Relaxed structures: PbSi4C4Sn

In PbSi4C4Sn, every Pb atom was replaced by V, Zr or Hf. Each began in the structure of PbSi4C4Sn, and the atoms and the lattice relaxed within its symmetry.

PbSi4C4Sn (Cm), relaxed in PBEsol (VASP):
{"group": "Cm", "cell": {"a": 11.283, "b": 3.241, "c": 8.367, "beta": 117.14}, "sites": [["C", "2a", 0.0936, 0.5, 0.4056], ["C", "2a", 0.1935, 0, 0.7633], ["C", "2a", 0.4376, 0, 0.6728], ["C", "2a", 0.486, 0.5, 0.9992], ["Pb", "2a", 0.301, 0.5, 0.1813], ["Si", "2a", 0.0456, 0, 0.2618], ["Si", "2a", 0.0986, 0.5, 0.6403], ["Si", "2a", 0.1349, 0, 0.9455], ["Si", "2a", 0.3944, 0, 0.8683], ["Sn", "2a", 0.3147, 0.5, 0.5119]]}

VSi4C4Sn (Cm), held on the lattice of PbSi4C4Sn, spin-polarized, relaxed in PBEsol (VASP):
{"group": "Cm", "cell": {"a": 11.283, "b": 3.24, "c": 8.367, "beta": 117.14}, "sites": [["C", "2a", 0.1125, 0.5, 0.443], ["C", "2a", 0.2078, 0, 0.8039], ["C", "2a", 0.4293, 0, 0.6382], ["C", "2a", 0.4603, 0.5, 0.9723], ["Si", "2a", 0.0233, 0, 0.3206], ["Si", "2a", 0.1108, 0.5, 0.6798], ["Si", "2a", 0.1394, 0, 0.0336], ["Si", "2a", 0.3901, 0, 0.8393], ["Sn", "2a", 0.32, 0.5, 0.4488], ["V", "2a", 0.3067, 0.5, 0.0705]]}
